Relaxed structures: Ta2WVS8

In Ta2WVS8, every W atom was replaced by Nb, Mo or Sn. Each began in the structure of Ta2WVS8, and the atoms and the lattice relaxed within its symmetry.

Ta2WVS8 (Pmm2), spin-polarized, relaxed in HSE06+D3(BJ):
{"group": "Pmm2", "cell": {"a": 3.214, "b": 11.795, "c": 5.566}, "sites": [["S", "2g", 0, 0.1292, 0.6712], ["S", "2g", 0, 0.373, 0.3268], ["S", "2h", 0.5, 0.1325, 0.1633], ["S", "2h", 0.5, 0.3695, 0.8402], ["Ta", "1a", 0, 0, 0.3277], ["Ta", "1b", 0, 0.5, 0.6651], ["V", "1d", 0.5, 0.5, 0.1668], ["W", "1c", 0.5, 0, 0.8375]]}

Ta2NbVS8 (Pmm2), spin-polarized, relaxed in rVV10:
{"group": "Pmm2", "cell": {"a": 3.337, "b": 12.247, "c": 5.783}, "sites": [["Nb", "1c", 0.5, 0, 0.8273], ["S", "2g", 0, 0.1306, 0.6656], ["S", "2g", 0, 0.3768, 0.3272], ["S", "2h", 0.5, 0.128, 0.1666], ["S", "2h", 0.5, 0.3738, 0.841], ["Ta", "1a", 0, 0, 0.3389], ["Ta", "1b", 0, 0.5, 0.6657], ["V", "1d", 0.5, 0.5, 0.1672]]}

Ta2MoVS8 (Pmm2), spin-polarized, relaxed in HSE06+D3(BJ):
{"group": "Pmm2", "cell": {"a": 3.216, "b": 11.787, "c": 5.563}, "sites": [["Mo", "1c", 0.5, 0, 0.8367], ["S", "2g", 0, 0.1289, 0.6722], ["S", "2g", 0, 0.373, 0.3261], ["S", "2h", 0.5, 0.1319, 0.1637], ["S", "2h", 0.5, 0.3693, 0.8396], ["Ta", "1a", 0, 0, 0.3291], ["Ta", "1b", 0, 0.5, 0.6646], ["V", "1d", 0.5, 0.5, 0.1663]]}

Ta2SnVS8 (Pmm2), spin-polarized, relaxed in rVV10:
{"group": "Pmm2", "cell": {"a": 3.424, "b": 12.178, "c": 5.979}, "sites": [["S", "2g", 0, 0.1341, 0.6399], ["S", "2g", 0, 0.3781, 0.3312], ["S", "2h", 0.5, 0.1317, 0.1883], ["S", "2h", 0.5, 0.3751, 0.8416], ["Sn", "1c", 0.5, 0, 0.8312], ["Ta", "1a", 0, 0, 0.3305], ["Ta", "1b", 0, 0.5, 0.6665], ["V", "1d", 0.5, 0.5, 0.1696]]}

Ta2SnVS8 (Pmm2), spin-polarized, relaxed in HSE06+D3(BJ):
{"group": "Pmm2", "cell": {"a": 3.33, "b": 11.79, "c": 5.807}, "sites": [["S", "2g", 0, 0.135, 0.6458], ["S", "2g", 0, 0.3758, 0.3329], ["S", "2h", 0.5, 0.1336, 0.1828], ["S", "2h", 0.5, 0.372, 0.8405], ["Sn", "1c", 0.5, 0, 0.8308], ["Ta", "1a", 0, 0, 0.3284], ["Ta", "1b", 0, 0.5, 0.6672], ["V", "1d", 0.5, 0.5, 0.1696]]}
